Relaxed structures: MoSTe

Biaxial strain was applied to MoSTe in the (0001) plane. Positive strain is tensile. Indices refer to the conventional cell of the ordered crystal (R3m). The atoms and the rest of the lattice relaxed, so that the only stress is the imposed one.

MoSTe (R3m), relaxed in r2SCAN+D3(BJ) (VASP):
{"group": "R3m", "cell": {"a": 3.351, "c": 19.648}, "sites": [["Mo", "3a", 0, 0, 0.0071], ["S", "3a", 0, 0, 0.4148], ["Te", "3a", 0, 0, 0.2441]]}

MoSTe (R3m), relaxed in rev-vdW-DF2 (VASP):
{"group": "R3m", "cell": {"a": 3.354, "c": 19.604}, "sites": [["Mo", "3a", 0, 0, 0.9927], ["S", "3a", 0, 0, 0.5842], ["Te", "3a", 0, 0, 0.757]]}

MoSTe (R3m), relaxed in LDA (GPAW):
{"group": "R3m", "cell": {"a": 3.295, "c": 19.142}, "sites": [["Mo", "3a", 0, 0, 0.0073], ["S", "3a", 0, 0, 0.4167], ["Te", "3a", 0, 0, 0.242]]}

MoSTe (R3m), relaxed in optB88-vdW (SIESTA):
{"group": "R3m", "cell": {"a": 3.409, "c": 19.805}, "sites": [["Mo", "3a", 0, 0, 0.9926], ["S", "3a", 0, 0, 0.5847], ["Te", "3a", 0, 0, 0.7568]]}

MoSTe (R3m), -0.8% biaxial strain in the (0001) plane, relaxed in r2SCAN+D3(BJ) (VASP):
{"group": "R3m", "cell": {"a": 3.325, "c": 19.748}, "sites": [["Mo", "3a", 0, 0, 0.9929], ["S", "3a", 0, 0, 0.5851], ["Te", "3a", 0, 0, 0.756]]}

MoSTe (R3m), -0.8% biaxial strain in the (0001) plane, relaxed in rev-vdW-DF2 (VASP):
{"group": "R3m", "cell": {"a": 3.327, "c": 19.708}, "sites": [["Mo", "3a", 0, 0, 0.9927], ["S", "3a", 0, 0, 0.5842], ["Te", "3a", 0, 0, 0.7571]]}

MoSTe (R3m), -0.8% biaxial strain in the (0001) plane, relaxed in LDA (GPAW):
{"group": "R3m", "cell": {"a": 3.268, "c": 19.259}, "sites": [["Mo", "3a", 0, 0, 0.0073], ["S", "3a", 0, 0, 0.4167], ["Te", "3a", 0, 0, 0.242]]}

MoSTe (R3m), -0.8% biaxial strain in the (0001) plane, relaxed in optB88-vdW (SIESTA):
{"group": "R3m", "cell": {"a": 3.382, "c": 19.909}, "sites": [["Mo", "3a", 0, 0, 0.9926], ["S", "3a", 0, 0, 0.5846], ["Te", "3a", 0, 0, 0.7568]]}

MoSTe (R3m), -1.6% biaxial strain in the (0001) plane, relaxed in r2SCAN+D3(BJ) (VASP):
{"group": "R3m", "cell": {"a": 3.298, "c": 19.846}, "sites": [["Mo", "3a", 0, 0, 0.0071], ["S", "3a", 0, 0, 0.415], ["Te", "3a", 0, 0, 0.2439]]}

MoSTe (R3m), -1.6% biaxial strain in the (0001) plane, relaxed in rev-vdW-DF2 (VASP):
{"group": "R3m", "cell": {"a": 3.3, "c": 19.82}, "sites": [["Mo", "3a", 0, 0, 0.9927], ["S", "3a", 0, 0, 0.5841], ["Te", "3a", 0, 0, 0.7571]]}

MoSTe (R3m), -1.6% biaxial strain in the (0001) plane, relaxed in LDA (GPAW):
{"group": "R3m", "cell": {"a": 3.242, "c": 19.377}, "sites": [["Mo", "3a", 0, 0, 0.9927], ["S", "3a", 0, 0, 0.5833], ["Te", "3a", 0, 0, 0.758]]}

MoSTe (R3m), -1.6% biaxial strain in the (0001) plane, relaxed in optB88-vdW (SIESTA):
{"group": "R3m", "cell": {"a": 3.355, "c": 20.02}, "sites": [["Mo", "3a", 0, 0, 0.0074], ["S", "3a", 0, 0, 0.4154], ["Te", "3a", 0, 0, 0.2432]]}

MoSTe (R3m), -2.4% biaxial strain in the (0001) plane, relaxed in r2SCAN+D3(BJ) (VASP):
{"group": "R3m", "cell": {"a": 3.271, "c": 19.945}, "sites": [["Mo", "3a", 0, 0, 0.9929], ["S", "3a", 0, 0, 0.5849], ["Te", "3a", 0, 0, 0.7562]]}

MoSTe (R3m), -2.4% biaxial strain in the (0001) plane, relaxed in rev-vdW-DF2 (VASP):
{"group": "R3m", "cell": {"a": 3.274, "c": 19.926}, "sites": [["Mo", "3a", 0, 0, 0.0073], ["S", "3a", 0, 0, 0.4159], ["Te", "3a", 0, 0, 0.2428]]}

MoSTe (R3m), -2.4% biaxial strain in the (0001) plane, relaxed in LDA (GPAW):
{"group": "R3m", "cell": {"a": 3.216, "c": 19.496}, "sites": [["Mo", "3a", 0, 0, 0.0073], ["S", "3a", 0, 0, 0.4167], ["Te", "3a", 0, 0, 0.242]]}

MoSTe (R3m), -2.4% biaxial strain in the (0001) plane, relaxed in optB88-vdW (SIESTA):
{"group": "R3m", "cell": {"a": 3.327, "c": 20.133}, "sites": [["Mo", "3a", 0, 0, 0.0074], ["S", "3a", 0, 0, 0.4155], ["Te", "3a", 0, 0, 0.2431]]}

MoSTe (R3m), -2.4% biaxial strain in the (0001) plane, other dimensions held, relaxed in r2SCAN+D3(BJ) (VASP):
{"group": "R3m", "cell": {"a": 3.271, "c": 19.647}, "sites": [["Mo", "3a", 0, 0, 0.9928], ["S", "3a", 0, 0, 0.5838], ["Te", "3a", 0, 0, 0.7574]]}

MoSTe (R3m), -2.4% biaxial strain in the (0001) plane, other dimensions held, relaxed in rev-vdW-DF2 (VASP):
{"group": "R3m", "cell": {"a": 3.274, "c": 19.604}, "sites": [["Mo", "3a", 0, 0, 0.0074], ["S", "3a", 0, 0, 0.4171], ["Te", "3a", 0, 0, 0.2415]]}

MoSTe (R3m), -2.4% biaxial strain in the (0001) plane, other dimensions held, relaxed in LDA (GPAW):
{"group": "R3m", "cell": {"a": 3.216, "c": 19.144}, "sites": [["Mo", "3a", 0, 0, 0.0074], ["S", "3a", 0, 0, 0.4181], ["Te", "3a", 0, 0, 0.2405]]}

MoSTe (R3m), -2.4% biaxial strain in the (0001) plane, other dimensions held, relaxed in optB88-vdW (SIESTA):
{"group": "R3m", "cell": {"a": 3.327, "c": 19.806}, "sites": [["Mo", "3a", 0, 0, 0.0075], ["S", "3a", 0, 0, 0.4167], ["Te", "3a", 0, 0, 0.2418]]}
